Crystal record: BaPt4Ga (F-43m)

This crystal was modelled from BaPt4In (F-43m) by replacing In by Ga.

How was it computed?
The geometry is from r2SCAN (our DFT code, 500 eV cutoff) under symmetry constraints. Values from the hybrid HSE06 (our DFT code), PBEsol (our DFT code) and r2SCAN+SOC (our DFT code) follow a separate relaxation.

Computing times, on virtual CPUs of a shared AMD EPYC server
Method | k-points | One run
r2SCAN (our DFT code) | 8×8×8 | 55 s on 1 CPU
PBEsol (our DFT code) | 8×8×8 | 32 s on 1 CPU
r2SCAN+SOC (our DFT code) | 8×8×8 | 93 s on 1 CPU
SCAN+rVV10 (VASP) | 8×8×8 | not given
HSE06 (our DFT code) | 7×7×7 | 61 s on 6 CPUs
One run is the wall time to compute the 6-atom cell from scratch, at fixed geometry with those k-points, plus any analysis of its bands, orbitals and charges, which differs between methods.

A machine-learned potential finds that this structure, once disturbed, distorts and gains at least 19 meV per atom. HSE06 tends to make a metal's bands too wide and its moments too large, so a GGA is often nearer to measurement. The density of states is a broadened average over interpolated bands, and can be 20% or more from the value at the Fermi level itself.

Where are the atoms?
The crystal is cubic (F-43m). Its primitive cell in fractional coordinates:
a, b, c = 5.475, 5.475, 5.475 Å; α, β, γ = 60°, 60°, 60°
Ga 0.75 0.75 0.75
Ba 0 0 0
Pt 0.376 0.872 0.376
Pt 0.376 0.376 0.872
Pt 0.376 0.376 0.376
Pt 0.872 0.376 0.376

What does the calculation predict?
Method | Formation energy (eV/atom) | Volume per atom (Å³) | Density of states at E_F (states/eV per atom) | Highest phonon at Γ (cm⁻¹)
r2SCAN | −0.510 | 19.34 | 0.28 | 202
HSE06 | −0.576 | 19.16 | 0.25 | 207
PBEsol | −0.469 | 18.79 | 0.29 | 214
r2SCAN+SOC | −0.462 | 19.29 | 0.31 | n/a

It has no band gap in r2SCAN, and the states at the Fermi level are mainly Pt d. It has none in HSE06 either.

What is known of its stability?
At 0 K, r2SCAN finds it unstable, with imaginary vibration at the zone centre (down to 39i cm⁻¹).